Monoclinic In2Al5GaB2P10 from first principles

This crystal was modelled from InGa3BP5 (R3m; itself made from GaP by substitution) by replacing 83.3% of the Ga by Al in an ordered pattern.

VASP relaxed the cell in PBEsol, with PBE PAW potentials (B, Al, P, Ga_d, In_d), a 520 eV cutoff, Gaussian smearing of 0.02 eV. That geometry also served for the hybrid HSE06 (VASP). A copy was also relaxed with the machine-learned potential PET-OMat-S.

Computing times, on virtual CPUs of a shared Intel Xeon server
Method | k-points | One run
PBEsol (VASP) | 5×3×5 | 2.4 min on 4 CPUs
r2SCAN (VASP) | 5×3×5 | 5.8 min on 4 CPUs
HSE06 (VASP) | 3×2×3 | 8.2 min on 16 CPUs
PET-OMat-S | n/a | under 1 s on 1 CPU
One run is the wall time to compute the 20-atom cell from scratch, at fixed geometry with those k-points, plus any analysis of its bands, orbitals and charges, which differs between methods.

The formation energy's elemental references include orthorhombic P.

Property | Method and value
Band gap (eV) | PBEsol gives 0.29, HSE06 gives 1.05
Formation energy (eV/atom) | PBEsol gives −0.243, PET-OMat-S gives −0.280
Volume per atom (Å³) | PBEsol gives 19.59, PET-OMat-S gives 20.05
Bulk modulus (GPa) | PET-OMat-S gives 81

The PBEsol gap is so narrow that the bands may be crossed or inverted.

At 0 K, PET-OMat-S finds no imaginary vibration at the zone centre.

The crystal is monoclinic, Cm (No. 8), with a = 31.515 Å, b = 3.800 Å, c = 6.559 Å, β = 94.1°. Its sites are B 2a (0.1010, 0, 0.701), 2a (0.6011, 0, 0.201); P 2a (0.0822, 0, 0.027), 2a (0.5821, 0, 0.527), 2a (0.1635, 0, 0.721), 2a (0.6636, 0, 0.222), 2a (0.7647, 0, 0.922), 2a (0.2647, 0, 0.421), 2a (0.3797, 0, 0.127), 2a (0.8795, 0, 0.627), 2a (0.9809, 0, 0.328), 2a (0.4808, 0, 0.826); Al 2a (0.0070, 0, 0.002), 2a (0.6904, 0, 0.897), 2a (0.1905, 0, 0.397), 2a (0.9059, 0, 0.302), 2a (0.4058, 0, 0.801); Ga 2a (0.5074, 0, 0.502); In 2a (0.2997, 0, 0.100), 2a (0.7995, 0, 0.600).